Relaxed structures: BaLa2SnO6

A uniaxial stress strained BaLa2SnO6 along [0001]. Positive strain is tensile. Indices refer to the conventional cell of the ordered crystal (R3). The atoms and the rest of the lattice relaxed, so that the only stress is the imposed one.

BaLa2SnO6 (R3), relaxed in r2SCAN+SOC:
{"group": "R3", "cell": {"a": 6.101, "c": 15.727}, "sites": [["Ba", "3a", 0, 0, 0.9834], ["La", "3a", 0, 0, 0.2131], ["La", "3a", 0, 0, 0.7217], ["O", "9b", 0.0434, 0.3536, 0.1128], ["O", "9b", 0.0871, 0.6944, 0.2657], ["Sn", "3a", 0, 0, 0.5091]]}

BaLa2SnO6 (R3), -3% uniaxial strain along [0001], relaxed in r2SCAN:
{"group": "R3", "cell": {"a": 6.142, "c": 15.255}, "sites": [["Ba", "3a", 0, 0, 0.9832], ["La", "3a", 0, 0, 0.2179], ["La", "3a", 0, 0, 0.7237], ["O", "9b", 0.046, 0.3519, 0.1111], ["O", "9b", 0.0866, 0.6916, 0.2658], ["Sn", "3a", 0, 0, 0.5072]]}

BaLa2SnO6 (R3), -3% uniaxial strain along [0001], relaxed in PBEsol:
{"group": "R3", "cell": {"a": 6.108, "c": 15.169}, "sites": [["Ba", "3a", 0, 0, 0.0172], ["La", "3a", 0, 0, 0.2769], ["La", "3a", 0, 0, 0.783], ["O", "9b", 0.0146, 0.3768, 0.2225], ["O", "9b", 0.0258, 0.7525, 0.3999], ["Sn", "3a", 0, 0, 0.4931]]}

BaLa2SnO6 (R3), -3% uniaxial strain along [0001], relaxed in r2SCAN+SOC:
{"group": "R3", "cell": {"a": 6.142, "c": 15.255}, "sites": [["Ba", "3a", 0, 0, 0.0168], ["La", "3a", 0, 0, 0.2763], ["La", "3a", 0, 0, 0.7821], ["O", "9b", 0.0186, 0.3794, 0.2222], ["O", "9b", 0.0249, 0.7532, 0.4008], ["Sn", "3a", 0, 0, 0.4928]]}

BaLa2SnO6 (R3), -1.5% uniaxial strain along [0001], relaxed in r2SCAN:
{"group": "R3", "cell": {"a": 6.122, "c": 15.491}, "sites": [["Ba", "3a", 0, 0, 0.9834], ["La", "3a", 0, 0, 0.2154], ["La", "3a", 0, 0, 0.7226], ["O", "9b", 0.0448, 0.3527, 0.112], ["O", "9b", 0.0869, 0.6929, 0.2658], ["Sn", "3a", 0, 0, 0.5081]]}

BaLa2SnO6 (R3), -1.5% uniaxial strain along [0001], relaxed in PBEsol:
{"group": "R3", "cell": {"a": 6.087, "c": 15.404}, "sites": [["Ba", "3a", 0, 0, 0.9831], ["La", "3a", 0, 0, 0.2146], ["La", "3a", 0, 0, 0.7221], ["O", "9b", 0.0423, 0.3488, 0.1117], ["O", "9b", 0.0861, 0.6938, 0.2667], ["Sn", "3a", 0, 0, 0.5078]]}

BaLa2SnO6 (R3), -1.5% uniaxial strain along [0001], relaxed in r2SCAN+SOC:
{"group": "R3", "cell": {"a": 6.121, "c": 15.49}, "sites": [["Ba", "3a", 0, 0, 0.0166], ["La", "3a", 0, 0, 0.2774], ["La", "3a", 0, 0, 0.7846], ["O", "9b", 0.0193, 0.3781, 0.2214], ["O", "9b", 0.0263, 0.7535, 0.4009], ["Sn", "3a", 0, 0, 0.4919]]}

BaLa2SnO6 (R3), +1.5% uniaxial strain along [0001], relaxed in r2SCAN:
{"group": "R3", "cell": {"a": 6.08, "c": 15.963}, "sites": [["Ba", "3a", 0, 0, 0.0167], ["La", "3a", 0, 0, 0.2792], ["La", "3a", 0, 0, 0.7891], ["O", "9b", 0.0206, 0.3119, 0.553], ["O", "9b", 0.0294, 0.7542, 0.401], ["Sn", "3a", 0, 0, 0.49]]}

BaLa2SnO6 (R3), +1.5% uniaxial strain along [0001], relaxed in PBEsol:
{"group": "R3", "cell": {"a": 6.045, "c": 15.873}, "sites": [["Ba", "3a", 0, 0, 0.0166], ["La", "3a", 0, 0, 0.2797], ["La", "3a", 0, 0, 0.7896], ["O", "9b", 0.0176, 0.373, 0.2201], ["O", "9b", 0.0299, 0.7532, 0.4002], ["Sn", "3a", 0, 0, 0.4904]]}

BaLa2SnO6 (R3), +1.5% uniaxial strain along [0001], relaxed in r2SCAN+SOC:
{"group": "R3", "cell": {"a": 6.08, "c": 15.962}, "sites": [["Ba", "3a", 0, 0, 0.0167], ["La", "3a", 0, 0, 0.2792], ["La", "3a", 0, 0, 0.7891], ["O", "9b", 0.0204, 0.3119, 0.553], ["O", "9b", 0.0293, 0.7541, 0.4011], ["Sn", "3a", 0, 0, 0.49]]}

BaLa2SnO6 (R3), +3% uniaxial strain along [0001], relaxed in r2SCAN:
{"group": "R3", "cell": {"a": 6.06, "c": 16.199}, "sites": [["Ba", "3a", 0, 0, 0.0171], ["La", "3a", 0, 0, 0.28], ["La", "3a", 0, 0, 0.7913], ["O", "9b", 0.0175, 0.3105, 0.5521], ["O", "9b", 0.0312, 0.7546, 0.4011], ["Sn", "3a", 0, 0, 0.4891]]}

BaLa2SnO6 (R3), +3% uniaxial strain along [0001], relaxed in PBEsol:
{"group": "R3", "cell": {"a": 6.024, "c": 16.107}, "sites": [["Ba", "3a", 0, 0, 0.0167], ["La", "3a", 0, 0, 0.2804], ["La", "3a", 0, 0, 0.7916], ["O", "9b", 0.019, 0.3715, 0.2194], ["O", "9b", 0.0312, 0.7532, 0.4003], ["Sn", "3a", 0, 0, 0.4894]]}

BaLa2SnO6 (R3), +3% uniaxial strain along [0001], relaxed in r2SCAN+SOC:
{"group": "R3", "cell": {"a": 6.059, "c": 16.198}, "sites": [["Ba", "3a", 0, 0, 0.0171], ["La", "3a", 0, 0, 0.28], ["La", "3a", 0, 0, 0.7913], ["O", "9b", 0.0175, 0.3105, 0.5521], ["O", "9b", 0.0312, 0.7545, 0.4011], ["Sn", "3a", 0, 0, 0.4891]]}

BaLa2SnO6 (R3), +3% uniaxial strain along [0001], other dimensions held, relaxed in r2SCAN:
{"group": "R3", "cell": {"a": 6.102, "c": 16.199}, "sites": [["Ba", "3a", 0, 0, 0.0185], ["La", "3a", 0, 0, 0.2802], ["La", "3a", 0, 0, 0.7914], ["O", "9b", 0.0159, 0.3099, 0.5516], ["O", "9b", 0.0321, 0.7554, 0.4011], ["Sn", "3a", 0, 0, 0.4891]]}

BaLa2SnO6 (R3), +3% uniaxial strain along [0001], other dimensions held, relaxed in PBEsol:
{"group": "R3", "cell": {"a": 6.066, "c": 16.107}, "sites": [["Ba", "3a", 0, 0, 0.9819], ["La", "3a", 0, 0, 0.2082], ["La", "3a", 0, 0, 0.7193], ["O", "9b", 0.037, 0.3529, 0.1146], ["O", "9b", 0.0873, 0.6988, 0.2664], ["Sn", "3a", 0, 0, 0.5106]]}

BaLa2SnO6 (R3), +3% uniaxial strain along [0001], other dimensions held, relaxed in r2SCAN+SOC:
{"group": "R3", "cell": {"a": 6.101, "c": 16.198}, "sites": [["Ba", "3a", 0, 0, 0.9815], ["La", "3a", 0, 0, 0.2086], ["La", "3a", 0, 0, 0.7198], ["O", "9b", 0.0393, 0.3568, 0.1151], ["O", "9b", 0.0887, 0.6987, 0.2656], ["Sn", "3a", 0, 0, 0.511]]}
